Relaxed structures: Mg2Sc3Hf

One point defect at a time was put into Mg2Sc3Hf: Mg vacancy; Hf vacancy; Sc interstitial. The perfect cell has 24 atoms. Its lattice was held, and the atoms relaxed.

A neutral Mg vacancy in Mg2Sc3Hf (P4/mmm), 24-atom cell, relaxed in r2SCAN:
{"group": "I4mm", "cell": {"a": 6.506, "c": 26.547}, "sites": [["Hf", "2a", 0, 0, 0.5003], ["Hf", "2a", 0, 0, 0.9982], ["Hf", "4b", 0, 0.5, 0.499], ["Mg", "2a", 0, 0, 0.1685], ["Mg", "2a", 0, 0, 0.6678], ["Mg", "2a", 0, 0, 0.8331], ["Mg", "4b", 0, 0.5, 0.1677], ["Mg", "4b", 0, 0.5, 0.3331], ["Sc", "8c", 0.2494, 0.2494, 0.0809], ["Sc", "8c", 0.2499, 0.2499, 0.9181], ["Sc", "8c", 0.2499, 0.2499, 0.2508]]}

A neutral Mg vacancy in Mg2Sc3Hf (P4/mmm), 24-atom cell, relaxed in PBEsol:
{"group": "I4mm", "cell": {"a": 6.417, "c": 26.409}, "sites": [["Hf", "2a", 0, 0, 0.5], ["Hf", "2a", 0, 0, 0.9983], ["Hf", "4b", 0, 0.5, 0.4989], ["Mg", "2a", 0, 0, 0.168], ["Mg", "2a", 0, 0, 0.6678], ["Mg", "2a", 0, 0, 0.8335], ["Mg", "4b", 0, 0.5, 0.1674], ["Mg", "4b", 0, 0.5, 0.3336], ["Sc", "8c", 0.2494, 0.2494, 0.0799], ["Sc", "8c", 0.2499, 0.2499, 0.7511], ["Sc", "8c", 0.25, 0.25, 0.9189]]}

A neutral Hf vacancy in Mg2Sc3Hf (P4/mmm), 24-atom cell, relaxed in r2SCAN:
{"group": "Fmm2", "cell": {"a": 9.2, "b": 26.547, "c": 9.2}, "sites": [["Hf", "4a", 0, 0, 0.0171], ["Hf", "8d", 0.1856, 0, 0.2669], ["Mg", "8c", 0, 0.1651, 0.5104], ["Mg", "8c", 0, 0.1653, 0.9792], ["Mg", "16e", 0.2361, 0.1652, 0.7475], ["Sc", "8b", 0.25, 0.25, 0.497], ["Sc", "8c", 0, 0.0642, 0.7447], ["Sc", "8c", 0, 0.0934, 0.2328], ["Sc", "8c", 0, 0.2422, 0.2472], ["Sc", "16e", 0.2442, 0.0762, 0.5036]]}

A neutral Hf vacancy in Mg2Sc3Hf (P4/mmm), 24-atom cell, relaxed in PBEsol:
{"group": "Fmm2", "cell": {"a": 9.075, "b": 26.409, "c": 9.075}, "sites": [["Hf", "4a", 0, 0, 0.0156], ["Hf", "8d", 0.1896, 0, 0.2668], ["Mg", "8c", 0, 0.1649, 0.9813], ["Mg", "8c", 0, 0.1649, 0.5088], ["Mg", "16e", 0.2377, 0.1649, 0.7472], ["Sc", "8b", 0.25, 0.25, 0.4968], ["Sc", "8c", 0, 0.064, 0.7443], ["Sc", "8c", 0, 0.0919, 0.2348], ["Sc", "8c", 0, 0.2429, 0.2471], ["Sc", "16e", 0.2444, 0.0756, 0.5033]]}

A neutral Sc interstitial in Mg2Sc3Hf (P4/mmm), 24-atom cell, relaxed in r2SCAN:
25
Lattice="0 6.5056 0 -6.5056 0 0 3.2528 3.2528 13.2737" pbc="T T T"
Sc -3.384 6.374 0.046
Sc -3.488 3.119 0.11
Sc -0.134 6.27 0.11
Mg 0.16 3.413 1.817
Sc -1.811 1.442 2.276
Mg -4.871 1.355 2.42
Mg -1.898 4.888 2.42
Mg -4.653 5.105 2.573
Sc -3.373 3.122 4.662
Sc -0.131 6.385 4.662
Sc -0.152 3.1 4.772
Sc -3.313 6.446 4.802
Hf -1.792 4.759 6.844
Hf 1.52 4.773 6.813
Hf -1.774 7.985 6.834
Hf 1.506 7.967 6.844
Sc -0.164 3.088 8.793
Sc -3.409 3.11 8.952
Sc -3.412 6.347 9.022
Sc -0.143 6.349 8.952
Mg 1.312 4.565 11.014
Mg -1.692 4.604 11.062
Mg -1.726 8.032 11.097
Mg 1.351 8.067 11.062
Sc 2.942 6.195 12.554

A neutral Sc interstitial in Mg2Sc3Hf (P4/mmm), 24-atom cell, relaxed in PBEsol:
25
Lattice="0 6.4172 0 -6.4172 0 0 3.2086 3.2086 13.2046" pbc="T T T"
Sc -3.428 3.065 0.119
Sc -0.143 6.198 0.119
Sc -3.349 6.277 0.074
Mg 0.149 3.358 1.758
Sc -1.795 1.414 2.285
Mg -4.801 1.336 2.436
Mg -1.873 4.825 2.436
Mg -4.605 5.02 2.598
Sc -3.316 3.072 4.667
Sc -0.148 3.061 4.739
Sc -0.137 6.309 4.667
Sc -3.263 6.363 4.786
Hf -1.76 4.698 6.801
Hf 1.497 4.705 6.767
Hf -1.745 7.881 6.799
Hf 1.49 7.865 6.801
Sc -0.156 3.052 8.73
Sc -3.36 3.067 8.873
Sc -0.141 6.265 8.873
Sc -3.365 6.261 8.955
Mg -1.666 4.537 10.999
Mg 1.291 4.499 10.956
Mg -1.699 7.926 11.034
Mg 1.328 7.96 10.999
Sc 2.911 6.12 12.459
